Relaxed structures: Fe2Ni

Films of Fe2Ni were cut with (001) or (100) faces. Each has the bulk's composition, and bare surfaces. Indices refer to the conventional cell of the ordered crystal (Pnma). On the cubic axes of the simpler crystal in which Fe and Ni aren't told apart, (001) is of the type {110} and (100) is of the type {110}. The in-plane lattice was held at the bulk's, and all atoms relaxed.

Fe2Ni (Pnma), spin-polarized, relaxed in PBEsol (VASP):
{"group": "Pnma", "cell": {"a": 4.979, "b": 3.461, "c": 7.527}, "sites": [["Fe", "4c", 0.12, 0.25, 0.9186], ["Fe", "4c", 0.1345, 0.25, 0.2577], ["Ni", "4c", 0.1191, 0.25, 0.5842]]}

The (001) surface of Fe2Ni (Pnma), 11.3 Å film, spin-polarized, relaxed in r2SCAN (VASP):
18
Lattice="5.1309 0 0 0 3.4904 0 0 0 23.0644" pbc="T T F"
Fe 3.112 0.873 6.413
Ni 0.594 0.873 6.61
Fe 4.447 2.618 7.596
Fe 1.925 2.618 7.711
Fe 0.659 0.873 9.048
Ni 3.202 0.873 8.953
Fe 4.503 2.618 10.221
Ni 1.964 2.618 10.265
Fe 3.221 0.873 11.446
Fe 0.656 0.873 11.618
Fe 1.937 2.618 12.843
Ni 4.529 2.618 12.8
Fe 3.224 0.873 14.016
Ni 0.637 0.873 14.112
Fe 4.491 2.618 15.353
Fe 1.881 2.618 15.469
Ni 3.159 0.873 16.454
Fe 0.546 0.873 16.651

The (001) surface of Fe2Ni (Pnma), 11.3 Å film, spin-polarized, relaxed in PBEsol (VASP):
18
Lattice="4.9793 0 0 0 3.4607 0 0 0 23.0644" pbc="T T F"
Fe 3.031 0.865 6.528
Ni 0.571 0.865 6.606
Fe 4.316 2.596 7.675
Fe 1.841 2.596 7.773
Fe 0.613 0.865 9.044
Ni 3.099 0.865 9.004
Ni 1.906 2.596 10.278
Fe 4.387 2.596 10.261
Fe 3.163 0.865 11.47
Fe 0.674 0.865 11.594
Fe 1.898 2.596 12.804
Ni 4.395 2.596 12.786
Fe 3.103 0.865 14.021
Ni 0.61 0.865 14.061
Fe 4.331 2.596 15.291
Fe 1.826 2.596 15.39
Fe 0.541 0.865 16.536
Ni 3.061 0.865 16.458

The (100) surface of Fe2Ni (Pnma), 10.0 Å film, spin-polarized, relaxed in r2SCAN (VASP):
24
Lattice="3.4904 0 0 0 7.6639 0 0 0 21.8081" pbc="T T F"
Fe 2.618 3.185 6.414
Fe 2.618 5.831 6.498
Ni 2.618 0.697 6.581
Ni 0.873 6.988 7.633
Fe 0.873 1.858 7.661
Fe 0.873 4.398 7.66
Fe 2.618 0.609 9.003
Ni 2.618 3.176 8.99
Fe 2.618 5.676 8.971
Ni 0.873 4.495 10.219
Fe 0.873 1.998 10.265
Fe 0.873 7.073 10.267
Fe 2.618 3.241 11.541
Fe 2.618 5.829 11.543
Ni 2.618 0.663 11.589
Fe 0.873 1.844 12.837
Fe 0.873 4.441 12.805
Ni 0.873 7.008 12.818
Fe 2.618 0.567 14.148
Fe 2.618 5.69 14.147
Ni 2.618 3.156 14.175
Ni 0.873 4.529 15.227
Fe 0.873 1.999 15.31
Fe 0.873 7.016 15.394

The (100) surface of Fe2Ni (Pnma), 10.0 Å film, spin-polarized, relaxed in PBEsol (VASP):
24
Lattice="3.4607 0 0 0 7.5268 0 0 0 21.8081" pbc="T T F"
Ni 2.596 0.673 6.645
Fe 2.596 3.132 6.582
Fe 2.596 5.706 6.578
Ni 0.865 6.889 7.703
Fe 0.865 1.845 7.766
Fe 0.865 4.357 7.762
Fe 2.596 0.621 9.044
Fe 2.596 5.583 8.984
Ni 2.596 3.126 9.059
Fe 0.865 6.91 10.247
Fe 0.865 1.93 10.314
Ni 0.865 4.39 10.255
Fe 2.596 5.694 11.494
Ni 2.596 0.626 11.553
Fe 2.596 3.147 11.561
Ni 0.865 6.89 12.749
Fe 0.865 1.819 12.824
Fe 0.865 4.384 12.764
Fe 2.596 0.593 14.046
Fe 2.596 5.608 14.042
Ni 2.596 3.125 14.105
Fe 0.865 1.942 15.23
Ni 0.865 4.436 15.163
Fe 0.865 6.896 15.226
